Relaxed structures: Cr2N

A uniaxial stress strained Cr2N along [1-100]. Positive strain is tensile. The atoms and the rest of the lattice relaxed, so that the only stress is the imposed one.

Cr2N (P-31m), relaxed in r2SCAN (VASP):
{"group": "P-31m", "cell": {"a": 4.763, "c": 4.383}, "sites": [["Cr", "6k", 0, 0.326, 0.253], ["N", "1a", 0, 0, 0], ["N", "2d", "1/3", "2/3", 0.5]]}

Cr2N (P-31m), relaxed in r2SCAN-L (VASP):
{"group": "P-31m", "cell": {"a": 4.766, "c": 4.394}, "sites": [["Cr", "6k", 0, 0.3266, 0.2521], ["N", "1a", 0, 0, 0], ["N", "2d", "1/3", "2/3", 0.5]]}

Cr2N (P-31m), +1% uniaxial strain along [1-100], relaxed in r2SCAN (VASP):
{"group": "C2/m", "cell": {"a": 4.76, "b": 8.332, "c": 4.358, "beta": 90.05}, "sites": [["Cr", "4i", 0.1733, 0.5, 0.7462], ["Cr", "8j", 0.1626, 0.1627, 0.7467], ["N", "2a", 0, 0, 0], ["N", "4h", 0, 0.3333, 0.5]]}

Cr2N (P-31m), +1% uniaxial strain along [1-100], relaxed in PBEsol (GPAW):
{"group": "C2/m", "cell": {"a": 4.724, "b": 8.271, "c": 4.343, "beta": 90.05}, "sites": [["Cr", "4i", 0.1729, 0.5, 0.7462], ["Cr", "8j", 0.1628, 0.1629, 0.7468], ["N", "2a", 0, 0, 0], ["N", "4h", 0, 0.3332, 0.5]]}

Cr2N (P-31m), +1% uniaxial strain along [1-100], relaxed in r2SCAN-L (VASP):
{"group": "C2/m", "cell": {"a": 4.763, "b": 8.338, "c": 4.371, "beta": 90.05}, "sites": [["Cr", "4i", 0.1727, 0.5, 0.7471], ["Cr", "8j", 0.1629, 0.163, 0.7476], ["N", "2a", 0, 0, 0], ["N", "4h", 0, 0.3332, 0.5]]}

Cr2N (P-31m), +2% uniaxial strain along [1-100], relaxed in r2SCAN (VASP):
{"group": "C2/m", "cell": {"a": 4.756, "b": 8.414, "c": 4.335, "beta": 90.09}, "sites": [["Cr", "4i", 0.1724, 0.5, 0.7457], ["Cr", "8j", 0.1622, 0.1624, 0.7465], ["N", "2a", 0, 0, 0], ["N", "4h", 0, 0.3332, 0.5]]}

Cr2N (P-31m), +2% uniaxial strain along [1-100], relaxed in PBEsol (GPAW):
{"group": "C2/m", "cell": {"a": 4.72, "b": 8.353, "c": 4.321, "beta": 90.1}, "sites": [["Cr", "4i", 0.1721, 0.5, 0.7456], ["Cr", "8j", 0.1625, 0.1627, 0.7466], ["N", "2a", 0, 0, 0], ["N", "4h", 0, 0.3331, 0.5]]}

Cr2N (P-31m), +2% uniaxial strain along [1-100], relaxed in r2SCAN-L (VASP):
{"group": "C2/m", "cell": {"a": 4.76, "b": 8.42, "c": 4.347, "beta": 90.1}, "sites": [["Cr", "4i", 0.1719, 0.5, 0.7465], ["Cr", "8j", 0.1625, 0.1627, 0.7473], ["N", "2a", 0, 0, 0], ["N", "4h", 0, 0.3332, 0.5]]}

Cr2N (P-31m), +3% uniaxial strain along [1-100], relaxed in r2SCAN (VASP):
{"group": "C2/m", "cell": {"a": 4.751, "b": 8.497, "c": 4.314, "beta": 90.13}, "sites": [["Cr", "4i", 0.1715, 0.5, 0.7454], ["Cr", "8j", 0.1619, 0.1621, 0.7461], ["N", "2a", 0, 0, 0], ["N", "4h", 0, 0.3331, 0.5]]}

Cr2N (P-31m), +3% uniaxial strain along [1-100], relaxed in PBEsol (GPAW):
{"group": "C2/m", "cell": {"a": 4.714, "b": 8.434, "c": 4.3, "beta": 90.14}, "sites": [["Cr", "4i", 0.1712, 0.5, 0.7452], ["Cr", "8j", 0.1623, 0.1624, 0.7464], ["N", "2a", 0, 0, 0], ["N", "4h", 0, 0.3331, 0.5]]}

Cr2N (P-31m), +3% uniaxial strain along [1-100], relaxed in r2SCAN-L (VASP):
{"group": "C2/m", "cell": {"a": 4.755, "b": 8.503, "c": 4.325, "beta": 90.15}, "sites": [["Cr", "4i", 0.1709, 0.5, 0.7461], ["Cr", "8j", 0.1622, 0.1623, 0.7469], ["N", "2a", 0, 0, 0], ["N", "4h", 0, 0.3331, 0.5]]}

Cr2N (P-31m), +3% uniaxial strain along [1-100], other dimensions held, relaxed in r2SCAN (VASP):
{"group": "C2/m", "cell": {"a": 4.763, "b": 8.497, "c": 4.383, "beta": 90.0}, "sites": [["Cr", "4i", 0.1729, 0.5, 0.2558], ["Cr", "8j", 0.1614, 0.1617, 0.2551], ["N", "2a", 0, 0, 0], ["N", "4h", 0, 0.3332, 0.5]]}

Cr2N (P-31m), +3% uniaxial strain along [1-100], other dimensions held, relaxed in PBEsol (GPAW):
{"group": "C2/m", "cell": {"a": 4.728, "b": 8.434, "c": 4.366, "beta": 90.0}, "sites": [["Cr", "4i", 0.1725, 0.5, 0.2557], ["Cr", "8j", 0.1617, 0.162, 0.2549], ["N", "2a", 0, 0, 0], ["N", "4h", 0, 0.3332, 0.5]]}

Cr2N (P-31m), +3% uniaxial strain along [1-100], other dimensions held, relaxed in r2SCAN-L (VASP):
{"group": "C2/m", "cell": {"a": 4.766, "b": 8.503, "c": 4.394, "beta": 90.0}, "sites": [["Cr", "4i", 0.1722, 0.5, 0.2548], ["Cr", "8j", 0.1616, 0.162, 0.2542], ["N", "2a", 0, 0, 0], ["N", "4h", 0, 0.3332, 0.5]]}
